Relaxed structures: LaScPtNiZn4

In LaScPtNiZn4, every Ni atom was replaced by Fe, Co or Pd. Each began in the structure of LaScPtNiZn4, and the atoms and the lattice relaxed within its symmetry.

LaScPtFeZn4 (Amm2), spin-polarized, relaxed in PBEsol:
{"group": "Amm2", "cell": {"a": 7.486, "b": 3.952, "c": 9.529}, "sites": [["Fe", "2a", 0, 0, 0.2705], ["La", "2b", 0.5, 0, 0.1286], ["Pt", "2b", 0.5, 0, 0.8447], ["Sc", "2a", 0, 0, 0.9932], ["Zn", "4c", 0.18, 0, 0.7041], ["Zn", "4c", 0.2774, 0, 0.4125]]}

LaScPtFeZn4 (Amm2), spin-polarized, relaxed in r2SCAN+rVV10:
{"group": "Amm2", "cell": {"a": 7.193, "b": 4.13, "c": 9.672}, "sites": [["Fe", "2a", 0, 0, 0.2683], ["La", "2b", 0.5, 0, 0.1324], ["Pt", "2b", 0.5, 0, 0.847], ["Sc", "2a", 0, 0, 0.9833], ["Zn", "4c", 0.1777, 0, 0.6979], ["Zn", "4c", 0.2855, 0, 0.4217]]}

LaScPtFeZn4 (Amm2), spin-polarized, relaxed in HSE06 (doubtful):
{"group": "Amm2", "cell": {"a": 7.471, "b": 4.123, "c": 9.809}, "sites": [["Fe", "2a", 0, 0, 0.272], ["La", "2b", 0.5, 0, 0.1304], ["Pt", "2b", 0.5, 0, 0.8433], ["Sc", "2a", 0, 0, 0.9803], ["Zn", "4c", 0.1799, 0, 0.7011], ["Zn", "4c", 0.2916, 0, 0.4209]]}

LaScPtCoZn4 (Amm2), relaxed in PBEsol:
{"group": "Amm2", "cell": {"a": 7.403, "b": 3.96, "c": 9.488}, "sites": [["Co", "2a", 0, 0, 0.2668], ["La", "2b", 0.5, 0, 0.1279], ["Pt", "2b", 0.5, 0, 0.8445], ["Sc", "2a", 0, 0, 0.9976], ["Zn", "4c", 0.1779, 0, 0.7064], ["Zn", "4c", 0.2729, 0, 0.4103]]}

LaScPtCoZn4 (Amm2), relaxed in r2SCAN+rVV10:
{"group": "Amm2", "cell": {"a": 7.452, "b": 3.963, "c": 9.55}, "sites": [["Co", "2a", 0, 0, 0.2657], ["La", "2b", 0.5, 0, 0.1268], ["Pt", "2b", 0.5, 0, 0.8442], ["Sc", "2a", 0, 0, 0.0007], ["Zn", "4c", 0.177, 0, 0.709], ["Zn", "4c", 0.2714, 0, 0.4074]]}

LaScPtCoZn4 (Amm2), relaxed in HSE06:
{"group": "Amm2", "cell": {"a": 7.559, "b": 4.033, "c": 9.589}, "sites": [["Co", "2a", 0, 0, 0.2584], ["La", "2b", 0.5, 0, 0.1244], ["Pt", "2b", 0.5, 0, 0.8408], ["Sc", "2a", 0, 0, 0.0149], ["Zn", "4c", 0.178, 0, 0.7121], ["Zn", "4c", 0.272, 0, 0.4037]]}

LaScPtPdZn4 (Amm2), relaxed in PBEsol:
{"group": "Amm2", "cell": {"a": 6.945, "b": 4.286, "c": 9.594}, "sites": [["La", "2b", 0.5, 0, 0.1366], ["Pd", "2a", 0, 0, 0.2671], ["Pt", "2b", 0.5, 0, 0.8489], ["Sc", "2a", 0, 0, 0.9764], ["Zn", "4c", 0.182, 0, 0.6922], ["Zn", "4c", 0.2954, 0, 0.4284]]}

LaScPtPdZn4 (Amm2), relaxed in r2SCAN+rVV10:
{"group": "Amm2", "cell": {"a": 7.002, "b": 4.295, "c": 9.616}, "sites": [["La", "2b", 0.5, 0, 0.1359], ["Pd", "2a", 0, 0, 0.2673], ["Pt", "2b", 0.5, 0, 0.8486], ["Sc", "2a", 0, 0, 0.977], ["Zn", "4c", 0.1811, 0, 0.6932], ["Zn", "4c", 0.2946, 0, 0.4275]]}

LaScPtPdZn4 (Amm2), relaxed in HSE06 (doubtful: it relaxed to a cell whose proportions differ from the given one's by over 8%):
{"group": "Amm2", "cell": {"a": 7.624, "b": 4.091, "c": 9.694}, "sites": [["La", "2b", 0.5, 0, 0.129], ["Pd", "2a", 0, 0, 0.2747], ["Pt", "2b", 0.5, 0, 0.8432], ["Sc", "2a", 0, 0, 0.9886], ["Zn", "4c", 0.1874, 0, 0.7007], ["Zn", "4c", 0.2869, 0, 0.4166]]}
